Computed properties of Hf2Ti4C3N (C2)

Hf2Ti4C3N was built from HfTi2N2 (Immm) by replacing 75% of the N by C in an ordered pattern.

Method
The DFT code relaxed the cell in r2SCAN, with the DFT code's soft PAW datasets, plane waves to 500 eV, Gaussian smearing of 0.1 eV. A copy was also relaxed with PBEsol and the machine-learned potential PET-OMat-S.

Computing times, on virtual CPUs of a shared AMD EPYC server
Method | k-points | One run
r2SCAN | 7×6×7 | 1.9 min on 1 CPU
PBEsol | 7×6×7 | 78 s on 1 CPU
r2SCAN+SOC | 7×6×7 | 2.7 min on 2 CPUs
PET-OMat-S | n/a | under 1 s on 1 CPU
One run is the wall time to compute the 10-atom cell from scratch, at fixed geometry with those k-points, plus any analysis of its bands, orbitals and charges, which differs between methods.

The formation energy's elemental references include diamond-cubic C. The density of states is a broadened average over interpolated bands, and can be 20% or more from the value at the Fermi level itself.

Structure
data_Hf2Ti4C3N
_symmetry_space_group_name_H-M 'C2'
_symmetry_Int_Tables_number 5
_cell_length_a 5.283
_cell_length_b 9.683
_cell_length_c 5.282
_cell_angle_alpha 90
_cell_angle_beta 106.52
_cell_angle_gamma 90
loop_
_atom_site_label
_atom_site_fract_x
_atom_site_fract_y
_atom_site_fract_z
C1 0 0.9185 0.5
C2 0 0.4184 0
C3 0 0.5811 0.5
N1 0 0.0819 0
Ti1 0.2506 0.5628 0.2493
Ti2 0.2481 0.9377 0.2481
Hf1 0.2494 0.2496 0.2502

Properties
Property | r2SCAN | PBEsol | PET-OMat-S
Formation energy (eV/atom) | −1.135 | −1.059 | −1.019
Volume per atom (Å³) | 12.95 | 12.69 | 13.10
Bulk modulus (GPa) | n/a | 193 | 177
Density of states within 0.4 eV of E_F (states/eV per atom) | 0.45 | 0.48 | n/a
Shear modulus (GPa) | n/a | 140 | 117

It has no band gap in r2SCAN, and the states at the Fermi level are mainly Ti d and Hf d.

Stability
At 0 K, r2SCAN finds no imaginary vibration at the zone centre. Its r2SCAN energy of mixing from HfTi2N2 and HfTi2C2 in the Immm structure is −19 meV/atom.